Relaxed structures: TiSn2S3Se3

One point defect at a time was put into TiSn2S3Se3: Se-on-S antisite (site 2 of 3); Se vacancy (site 1 of 3); S-on-Sn antisite (site 1 of 2). The perfect cell has 36 atoms. Its lattice was held, and the atoms relaxed.

A neutral Se-on-S antisite (site 2 of 3) in TiSn2S3Se3 (P3m1), 36-atom cell, relaxed in PBE+D3(BJ):
{"group": "P3m1", "cell": {"a": 7.32, "c": 17.601}, "sites": [["S", "1a", 0, 0, 0.9155], ["S", "1c", "2/3", "1/3", 0.4127], ["S", "3d", 0, 0.5, 0.9157], ["S", "3d", 0.1661, 0.3322, 0.4118], ["S", "3d", 0.5004, 0.0008, 0.5736], ["Se", "1a", 0, 0, 0.255], ["Se", "1a", 0, 0, 0.5648], ["Se", "1c", "2/3", "1/3", 0.0937], ["Se", "1c", "2/3", "1/3", 0.752], ["Se", "3d", 0.0013, 0.5006, 0.2548], ["Se", "3d", 0.1666, 0.3331, 0.0937], ["Se", "3d", 0.1669, 0.3337, 0.7514], ["Sn", "1b", "1/3", "2/3", 0.0005], ["Sn", "1b", "1/3", "2/3", 0.6576], ["Sn", "3d", 0.3332, 0.1666, 0.0003], ["Sn", "3d", 0.3349, 0.1675, 0.6584], ["Ti", "1b", "1/3", "2/3", 0.3472], ["Ti", "3d", 0.338, 0.169, 0.3405]]}

A neutral Se vacancy (site 1 of 3) in TiSn2S3Se3 (P3m1), 36-atom cell, relaxed in PBE+D3(BJ):
35
Lattice="-7.3197 0 0 3.6599 6.3391 0 0 0 -17.6008" pbc="T T T"
Sn -3.673 0.106 -17.579
Sn -0.015 0.106 -17.576
Sn -1.845 3.275 -17.568
Sn 1.815 3.282 -17.53
S -3.663 2.217 -16.055
S -0.027 2.218 -16.054
S -1.843 5.387 -16.085
S 1.816 5.43 -16.077
Se -5.505 1.028 -13.182
Se -3.804 4.436 -13.248
Se 0.121 4.439 -13.247
Sn -1.842 2.816 -12.107
Sn -5.502 3.136 -11.572
Sn -3.531 6.214 -11.349
Sn -0.155 6.214 -11.349
S -3.683 2.029 -10.116
S 0.001 2.028 -10.11
S -1.843 4.864 -10.125
S 1.817 5.251 -10.025
S -5.492 1.022 -7.283
S -1.847 1.025 -7.274
S -3.674 4.196 -7.252
S -0.016 4.203 -7.273
Ti -0.003 6.315 -6.078
Ti -5.415 2.991 -6.008
Ti -1.784 3.303 -6.005
Ti 3.484 6.293 -6.005
Se -3.697 2.067 -4.476
Se -0.01 2.087 -4.504
Se -1.817 5.247 -4.469
Se 1.811 5.294 -4.475
Se -5.505 1.175 -1.599
Se -1.842 1.165 -1.619
Se -3.685 4.316 -1.605
Se -0.005 4.314 -1.605

A neutral S-on-Sn antisite (site 1 of 2) in TiSn2S3Se3 (P3m1), 36-atom cell, relaxed in PBE+D3(BJ):
{"group": "P3m1", "cell": {"a": 7.32, "c": 17.601}, "sites": [["S", "1a", 0, 0, 0.011], ["S", "1b", "1/3", "2/3", 0.411], ["S", "1c", "2/3", "1/3", 0.5728], ["S", "1c", "2/3", "1/3", 0.9168], ["S", "3d", 0.1609, 0.3219, 0.9186], ["S", "3d", 0.1669, 0.3339, 0.5727], ["S", "3d", 0.336, 0.168, 0.4114], ["Se", "1b", "1/3", "2/3", 0.0934], ["Se", "1b", "1/3", "2/3", 0.7514], ["Se", "1c", "2/3", "1/3", 0.2512], ["Se", "3d", 0.1659, 0.3318, 0.2547], ["Se", "3d", 0.3198, 0.1599, 0.0927], ["Se", "3d", 0.3328, 0.1664, 0.7508], ["Sn", "1a", 0, 0, 0.6572], ["Sn", "3d", 0, 0.5, 0.6577], ["Sn", "3d", 0.0054, 0.5027, 0.9976], ["Ti", "1a", 0, 0, 0.3444], ["Ti", "3d", 0.0022, 0.5011, 0.3408]]}
